Crystal record: Pb3Zn3N2WO14 (P321)

This crystal was derived from Pb3Zn3P2WO14 (P321) by replacing P by N.

Method
VASP relaxed the cell in PBE, with PBE PAW potentials (N, O, Zn, W_sv, Pb_d), a 520 eV cutoff, Gaussian smearing of 0.02 eV. That geometry also served for the hybrid HSE06@PBE (GPAW). A copy was also relaxed with the machine-learned potential PET-MAD-S 1.6.

Computing times, on virtual CPUs of a shared server
Method | k-points | One run
PBE (VASP) | 3×3×4 | not given
HSE06@PBE (GPAW) | 2×2×2 | 6.8 min on 6 CPUs
PET-MAD-S 1.6 | n/a | under 1 s on 1 CPU
One run is the wall time to compute the 23-atom cell from scratch, at fixed geometry with those k-points, plus any analysis of its bands, orbitals and charges, which differs between methods.

Spin-orbit coupling is left out of the properties listed below, though the crystal holds Pb and W. In PBE, the valence edge lies off the points of symmetry and was only roughly located, which at times puts the hole mass 10% or more off.

Properties
Band gap (eV): PBE gives 3.04, HSE06@PBE gives 4.62
Formation energy (eV/atom): PBE gives −1.061
Volume per atom (Å³): PBE gives 13.64, PET-MAD-S 1.6 gives 13.01
Bulk modulus (GPa): PET-MAD-S 1.6 gives 85
Harmonic-mean hole mass (m_e): PBE gives 2.70

In PBE the gap is nearly direct; the valence edge is mainly O p; the conduction edge is mainly W d. mBJ in the program VASP has no result, as it failed a test of convergence.

Stability
At 0 K, PET-MAD-S 1.6 finds no imaginary vibration in a supercell of 46 atoms.

Structure
data_Pb3Zn3N2WO14
_symmetry_space_group_name_H-M 'P321'
_symmetry_Int_Tables_number 150
_cell_length_a 8.338
_cell_length_b 8.338
_cell_length_c 5.211
_cell_angle_alpha 90
_cell_angle_beta 90
_cell_angle_gamma 120
loop_
_atom_site_label
_atom_site_fract_x
_atom_site_fract_y
_atom_site_fract_z
O1 0.2206 0.1177 0.2122
O2 0.6667 0.3333 0.3291
O3 0.2023 0.4908 0.3091
N1 0.3333 0.6667 0.4221
Zn1 0 0.2705 0.5
W1 0 0 0
Pb1 0 0.5922 0